Relaxed structures: SiC

One point defect at a time was put into SiC: H interstitial; O interstitial. The perfect cell has 40 atoms. Its lattice was held, and the atoms relaxed.

A neutral H interstitial in SiC (P3m1), 40-atom cell, relaxed in r2SCAN (VASP):
41
Lattice="6.1547 0 0 -3.0773 5.3301 0 0 0 12.59" pbc="T T T"
Si 3.086 1.781 0.037
Si -1.528 4.448 0.04
Si 1.547 4.447 0.037
Si 0.022 1.789 0.051
C 0.027 1.792 1.917
C 3.1 1.789 1.909
C -1.516 4.455 1.912
C 1.56 4.455 1.909
Si 1.565 0.902 2.543
Si 4.642 0.903 2.534
Si 0.025 3.569 2.543
Si 3.1 3.567 2.541
C 1.576 0.908 4.422
C 4.653 0.91 4.411
C 0.035 3.575 4.422
C 3.11 3.572 4.424
Si 0.033 0.025 5.031
Si 3.121 0.025 5.025
Si -1.5 2.681 5.031
Si 1.571 2.684 5.043
C 0.046 0.031 6.922
C 3.149 0.04 6.923
C -1.489 2.689 6.923
C 1.577 2.687 6.936
Si -1.469 4.482 7.44
Si 0.041 1.8 7.545
Si 3.117 1.818 7.551
Si 1.595 4.455 7.55
H 3.676 3.907 8.81
C -1.614 4.398 9.444
C 0.015 1.785 9.457
C 3.081 1.769 9.459
C 1.536 4.448 9.458
Si 3.096 0.01 10.094
Si 6.118 0.046 10.141
Si 4.637 2.609 10.141
Si 1.547 2.67 10.101
C 0.009 0.013 12.004
C 3.08 0.002 11.979
C -1.523 2.666 12.004
C 1.554 2.674 11.988

A neutral H interstitial in SiC (P3m1), 40-atom cell, relaxed in PBEsol (VASP):
41
Lattice="6.1605 0 0 -3.0802 5.3351 0 0 0 12.6" pbc="T T T"
Si 3.088 1.781 0.035
Si -1.53 4.452 0.041
Si 1.547 4.451 0.035
Si 0.023 1.791 0.051
C 0.027 1.794 1.919
C 3.103 1.79 1.91
C -1.518 4.459 1.914
C 1.561 4.46 1.91
Si 1.567 0.903 2.545
Si 4.647 0.904 2.536
Si 0.025 3.573 2.545
Si 3.103 3.57 2.543
C 1.578 0.909 4.427
C 4.658 0.911 4.416
C 0.036 3.58 4.427
C 3.113 3.576 4.427
Si 0.034 0.025 5.036
Si 3.125 0.026 5.03
Si -1.502 2.685 5.036
Si 1.573 2.687 5.047
C 0.049 0.03 6.93
C 3.156 0.044 6.929
C -1.49 2.695 6.93
C 1.579 2.69 6.941
Si -1.465 4.489 7.448
Si 0.042 1.803 7.551
Si 3.122 1.823 7.555
Si 1.599 4.46 7.555
H 3.652 3.885 8.84
C -1.616 4.402 9.441
C 0.019 1.79 9.462
C 3.086 1.774 9.464
C 1.539 4.453 9.464
Si 3.094 0.008 10.098
Si 6.124 0.051 10.148
Si 4.646 2.611 10.148
Si 1.552 2.674 10.109
C 0.009 0.014 12.014
C 3.081 0 11.984
C -1.524 2.668 12.014
C 1.555 2.676 11.996

A neutral O interstitial in SiC (P3m1), 40-atom cell, relaxed in r2SCAN (VASP):
41
Lattice="6.1547 0 0 -3.0773 5.3301 0 0 0 12.59" pbc="T T T"
Si -1.539 4.441 0.046
Si -0.005 1.774 0.052
Si 3.063 1.774 0.069
Si 1.529 4.431 0.069
C 0.009 1.782 1.907
C 3.065 1.782 1.929
C -1.544 4.438 1.927
C 1.537 4.428 1.929
Si 1.533 0.89 2.531
Si 4.623 0.892 2.486
Si -0.001 3.547 2.531
Si 3.072 3.55 2.543
C 4.639 0.902 4.329
C 1.539 0.893 4.402
C 0.004 3.551 4.402
C 3.073 3.551 4.419
Si 3.123 0.026 4.934
Si 6.136 0.012 4.988
Si 4.617 2.642 4.988
Si 1.534 2.663 5.046
C 3.154 0.044 6.749
C 6.129 0.006 6.868
C 4.608 2.64 6.868
C 1.526 2.658 6.943
Si -1.501 4.464 7.143
Si 3.072 1.761 7.547
Si 1.522 4.444 7.547
Si -0.013 1.769 7.565
O -1.077 4.708 8.658
C 3.043 1.732 9.474
C -0.042 1.752 9.474
C 1.483 4.434 9.474
C -1.641 4.383 9.913
Si 1.51 2.648 10.096
Si 6.046 0 10.202
Si 4.562 2.571 10.202
Si -0.035 5.31 10.2
C 1.528 2.659 11.994
C 3.102 0.014 12.079
C 6.122 0.001 12.065
C 4.601 2.636 12.065

A neutral O interstitial in SiC (P3m1), 40-atom cell, relaxed in PBEsol (VASP):
41
Lattice="6.1605 0 0 -3.0802 5.3351 0 0 0 12.6" pbc="T T T"
Si -0.001 1.778 0.05
Si -1.537 4.448 0.043
Si 3.068 1.781 0.071
Si 1.536 4.434 0.071
C 0.011 1.784 1.907
C 3.067 1.786 1.933
C -1.545 4.443 1.929
C 1.54 4.431 1.933
Si 1.534 0.891 2.534
Si 4.628 0.893 2.482
Si -0.001 3.55 2.534
Si 3.076 3.554 2.548
C 4.643 0.902 4.328
C 1.538 0.893 4.408
C 0.002 3.553 4.408
C 3.075 3.553 4.426
Si 3.124 0.025 4.933
Si 6.138 0.012 4.992
Si 4.62 2.642 4.992
Si 1.534 2.664 5.054
C 3.156 0.044 6.753
C 6.126 0.005 6.875
C 4.608 2.635 6.875
C 1.524 2.658 6.953
Si -1.509 4.464 7.134
Si -0.016 1.769 7.573
Si 3.07 1.757 7.557
Si 1.517 4.448 7.557
O -1.075 4.715 8.661
C 3.046 1.732 9.482
C -0.042 1.754 9.481
C 1.483 4.439 9.482
C -1.637 4.39 9.91
Si 1.512 2.651 10.102
Si 6.052 0.001 10.208
Si 4.567 2.573 10.208
Si -0.027 5.319 10.22
C 1.533 2.663 12
C 3.11 0.017 12.095
C 6.132 0.002 12.074
C 4.608 2.642 12.074
